Crystal record: InAl4Sb5 (Cm)

This crystal was derived from InGa4Sb5 (Cm; itself made from GaSb by substitution) by replacing Ga by Al.

How was it computed?
PBEsol: plane-wave DFT (Quantum ESPRESSO), gave the structure
HSE06: hybrid DFT (VASP), at the PBEsol geometry
PET-OMat-S: machine-learned potential, relaxed for itself

Computing times, on virtual CPUs of a shared server
Method | k-points | One run
PBEsol (Quantum ESPRESSO) | 7×7×7 | 4.6 min on 16 CPUs
SCAN (VASP) | 7×7×7 | not given
HSE06 (VASP) | 4×4×4 | not given
PET-OMat-S | n/a | under 1 s on 1 CPU
One run is the wall time to compute the 10-atom cell from scratch, at fixed geometry with those k-points, plus any analysis of its bands, orbitals and charges, which differs between methods.

The HSE06 k-mesh misses a band edge, which was reached by a step of 0.08 eV along the PBEsol bands.

What does the calculation predict?
Band gap (eV): PBEsol gives 1.02, HSE06 gives 1.71
Formation energy (eV/atom): PBEsol gives −0.113, PET-OMat-S gives −0.134
Volume per atom (Å³): PBEsol gives 30.08, PET-OMat-S gives 31.36
Bulk modulus (GPa): PET-OMat-S gives 46

In PBEsol the gap is nearly direct; the valence edge is mainly Sb p.

What is known of its stability?
At 0 K, PET-OMat-S finds no imaginary vibration in a supercell of 80 atoms.

Where are the atoms?
The crystal is monoclinic (Cm). Its primitive cell in extended XYZ format, in Å:
10
Lattice="0 -4.4002 0 -7.29 2.2001 -0.0002 -1.9885 2.2001 -9.3769" pbc="T T T"
Al -1.996 -2.2 -9.314
Al -5.965 2.2 -7.569
Al -3.289 -2.2 -1.855
Al -2.678 0 -5.648
In -6.619 0 -3.743
Sb -0.69 -2.2 -1.285
Sb -7.338 2.2 -5.297
Sb -6.639 0 -8.937
Sb -3.852 0 -3.259
Sb -3.352 2.2 -7.011

Al has 4 Sb at 2.65 to 2.68 Å; In has 4 Sb at 2.79 to 2.81 Å.